Relaxed structures: Sr2ZrAlO6

One point defect at a time was put into Sr2ZrAlO6: Zr vacancy; Sr-on-Zr antisite. The perfect cell has 40 atoms. Its lattice was held, and the atoms relaxed.

Sr2ZrAlO6 (Fm-3m), relaxed in r2SCAN+SOC:
{"group": "Fm-3m", "cell": {"a": 7.931}, "sites": [["Al", "4a", 0, 0, 0], ["O", "24e", 0, 0, 0.2388], ["Sr", "8c", 0.25, 0.25, 0.25], ["Zr", "4b", 0, 0, 0.5]]}

A neutral Zr vacancy in Sr2ZrAlO6 (Fm-3m), 40-atom cell, relaxed in r2SCAN:
{"group": "Pm-3m", "cell": {"a": 7.931}, "sites": [["Al", "1b", 0.5, 0.5, 0.5], ["Al", "3d", 0, 0, 0.5], ["O", "6e", 0, 0, 0.2695], ["O", "6f", 0.2621, 0.5, 0.5], ["O", "12h", 0, 0.239, 0.5], ["Sr", "8g", 0.2317, 0.2317, 0.2317], ["Zr", "3c", 0, 0.5, 0.5]]}

A neutral Zr vacancy in Sr2ZrAlO6 (Fm-3m), 40-atom cell, relaxed in PBEsol:
{"group": "Pm-3m", "cell": {"a": 7.905}, "sites": [["Al", "1b", 0.5, 0.5, 0.5], ["Al", "3d", 0, 0, 0.5], ["O", "6e", 0, 0, 0.2671], ["O", "6f", 0.2616, 0.5, 0.5], ["O", "12h", 0, 0.2392, 0.5], ["Sr", "8g", 0.2312, 0.2312, 0.2312], ["Zr", "3c", 0, 0.5, 0.5]]}

A neutral Zr vacancy in Sr2ZrAlO6 (Fm-3m), 40-atom cell, relaxed in r2SCAN+SOC:
{"group": "Pm-3m", "cell": {"a": 7.931}, "sites": [["Al", "1b", 0.5, 0.5, 0.5], ["Al", "3d", 0, 0, 0.5], ["O", "6e", 0, 0, 0.2693], ["O", "6f", 0.2621, 0.5, 0.5], ["O", "12h", 0, 0.239, 0.5], ["Sr", "8g", 0.2318, 0.2318, 0.2318], ["Zr", "3c", 0, 0.5, 0.5]]}

A neutral Sr-on-Zr antisite in Sr2ZrAlO6 (Fm-3m), 40-atom cell, relaxed in r2SCAN:
40
Lattice="5.6083 -5.6083 0 5.6083 5.6083 0 0 0 7.9312" pbc="T T T"
Al 5.614 0.009 0.004
O 6.973 1.325 0.033
Zr 8.397 -2.81 0.079
O 6.93 -1.357 0.059
O 6.964 4.25 0.151
O 1.348 1.336 0.341
O 10.719 -0.242 1.691
Sr 5.564 -2.689 1.908
Sr 2.918 -0.009 1.904
O 5.552 -0.005 1.909
O 2.97 -2.924 2.045
Sr 8.285 0.038 2.006
Sr 5.633 2.829 1.977
O 3.028 2.959 2.098
O 1.708 -1.46 3.521
O 6.863 -3.658 3.804
Sr 0.026 0.02 3.914
O 6.928 1.554 3.936
Al 2.808 -2.807 3.97
O 4.295 -1.615 4.011
O 7.181 -1.328 3.953
Zr 5.55 0.007 3.989
O 3.922 1.272 3.995
Al 2.832 2.811 3.977
O 9.421 1.343 4.214
O 4.212 3.89 4.351
O 8.22 2.983 5.842
O 8.292 -2.88 5.927
Sr 5.615 -2.818 5.92
Sr 8.371 -0.071 5.98
Sr 2.896 -0.009 6.018
O 5.645 0.008 6.046
Sr 5.629 2.791 6.045
O 0.421 0.025 6.166
O 4.309 -4.215 7.707
O 9.867 -1.315 7.756
Al 5.635 -5.577 7.917
O 4.248 -1.312 7.902
O 4.282 1.364 7.917
Zr 8.422 2.792 7.884

A neutral Sr-on-Zr antisite in Sr2ZrAlO6 (Fm-3m), 40-atom cell, relaxed in PBEsol:
40
Lattice="5.59 -5.59 0 5.59 5.59 0 0 0 7.9055" pbc="T T T"
Al 5.596 0.007 0.004
O 6.948 1.327 0.048
Zr 8.375 -2.796 0.069
O 6.914 -1.349 0.074
O 6.939 4.231 0.164
O 1.347 1.336 0.352
O 10.665 -0.241 1.705
Sr 5.549 -2.679 1.898
Sr 2.905 0.006 1.903
O 5.517 -0.003 1.903
O 2.989 -2.935 2.04
Sr 8.254 0.041 1.996
Sr 5.618 2.829 1.963
O 3.043 2.952 2.086
O 1.699 -1.446 3.479
O 6.827 -3.666 3.751
O 7.159 -1.315 3.923
Sr 0.019 0.008 3.911
O 6.903 1.556 3.907
O 4.277 -1.601 4.005
Zr 5.539 0.01 3.973
O 3.913 1.267 3.991
Al 2.812 2.8 3.962
Al 8.385 2.791 3.952
O 9.407 1.345 4.269
O 4.194 3.88 4.389
O 8.173 2.979 5.827
O 8.229 -2.885 5.902
Sr 5.594 -2.836 5.878
Sr 8.337 -0.089 5.961
Sr 2.899 -0.013 5.995
O 5.646 0.011 6.023
Sr 5.611 2.762 6.033
O 0.462 0.092 6.144
O 4.288 -4.206 7.683
O 9.838 -1.324 7.683
Al 5.611 -5.567 7.896
Zr 2.806 -2.806 7.866
O 4.233 -1.31 7.868
O 4.264 1.358 7.874

A neutral Sr-on-Zr antisite in Sr2ZrAlO6 (Fm-3m), 40-atom cell, relaxed in r2SCAN+SOC:
40
Lattice="5.6083 -5.6083 0 5.6083 5.6083 0 0 0 7.9313" pbc="T T T"
Al 5.614 0.008 0.004
O 6.972 1.326 0.034
Zr 8.396 -2.811 0.079
O 6.931 -1.356 0.061
O 6.965 4.25 0.151
O 1.348 1.336 0.347
O 10.713 -0.252 1.688
Sr 5.564 -2.688 1.91
Sr 2.918 -0.006 1.908
O 5.551 -0.004 1.909
O 2.974 -2.928 2.045
Sr 8.282 0.039 2.007
Sr 5.634 2.827 1.977
O 3.031 2.961 2.098
O 1.712 -1.455 3.525
O 6.865 -3.666 3.796
Sr 0.023 0.018 3.911
O 6.925 1.559 3.934
Al 2.806 -2.807 3.968
O 4.296 -1.614 4.011
O 7.183 -1.324 3.952
Zr 5.553 0.009 3.99
O 3.924 1.273 3.996
Al 2.829 2.811 3.978
O 9.422 1.345 4.219
O 4.211 3.889 4.358
O 8.221 2.981 5.843
O 8.285 -2.884 5.928
Sr 5.614 -2.822 5.915
Sr 8.373 -0.072 5.98
Sr 2.894 -0.011 6.014
O 5.647 0.009 6.047
Sr 5.63 2.788 6.044
O 0.421 0.038 6.164
O 4.31 -4.215 7.709
O 9.868 -1.316 7.752
Al 5.637 -5.576 7.915
Zr 2.815 -2.816 7.886
O 4.248 -1.312 7.902
O 4.281 1.364 7.916
